Relaxed structures: Sb2MnFeO6

A uniaxial stress strained Sb2MnFeO6 along [0001]. Positive strain is tensile. The atoms and the rest of the lattice relaxed, so that the only stress is the imposed one.

Sb2MnFeO6 (R3), spin-polarized, unstable to distortion according to a learned potential, relaxed in PBEsol (VASP):
{"group": "R3", "cell": {"a": 5.524, "c": 13.645}, "sites": [["Fe", "3a", 0, 0, 0.2723], ["Mn", "3a", 0, 0, 0.7835], ["O", "9b", 0.015, 0.4509, 0.0527], ["O", "9b", 0.032, 0.5766, 0.55], ["Sb", "3a", 0, 0, 0.4891], ["Sb", "3a", 0, 0, 0.9932]]}

Sb2MnFeO6 (R3), +1% uniaxial strain along [0001], spin-polarized, relaxed in PBEsol (VASP):
{"group": "R3", "cell": {"a": 5.52, "c": 13.781}, "sites": [["Fe", "3a", 0, 0, 0.2729], ["Mn", "3a", 0, 0, 0.7839], ["O", "9b", 0.0145, 0.4539, 0.0531], ["O", "9b", 0.0311, 0.5733, 0.5501], ["Sb", "3a", 0, 0, 0.488], ["Sb", "3a", 0, 0, 0.9917]]}

Sb2MnFeO6 (R3), +2% uniaxial strain along [0001], spin-polarized, relaxed in PBEsol (VASP):
{"group": "R3", "cell": {"a": 5.518, "c": 13.917}, "sites": [["Fe", "3a", 0, 0, 0.2733], ["Mn", "3a", 0, 0, 0.7843], ["O", "9b", 0.014, 0.4571, 0.0535], ["O", "9b", 0.0303, 0.5698, 0.5503], ["Sb", "3a", 0, 0, 0.4868], ["Sb", "3a", 0, 0, 0.9902]]}

Sb2MnFeO6 (R3), +3% uniaxial strain along [0001], spin-polarized, relaxed in PBEsol (VASP):
{"group": "R3", "cell": {"a": 5.517, "c": 14.054}, "sites": [["Fe", "3a", 0, 0, 0.7263], ["Mn", "3a", 0, 0, 0.2153], ["O", "9b", 0.1271, 0.3468, 0.2795], ["O", "9b", 0.1301, 0.7672, 0.7828], ["Sb", "3a", 0, 0, 0.0112], ["Sb", "3a", 0, 0, 0.5144]]}

Sb2MnFeO6 (R3), +3% uniaxial strain along [0001], other dimensions held, spin-polarized, relaxed in PBEsol (VASP):
{"group": "R3", "cell": {"a": 5.524, "c": 14.054}, "sites": [["Fe", "3a", 0, 0, 0.7264], ["Mn", "3a", 0, 0, 0.2153], ["O", "9b", 0.128, 0.3468, 0.2794], ["O", "9b", 0.131, 0.7682, 0.7827], ["Sb", "3a", 0, 0, 0.0113], ["Sb", "3a", 0, 0, 0.5146]]}
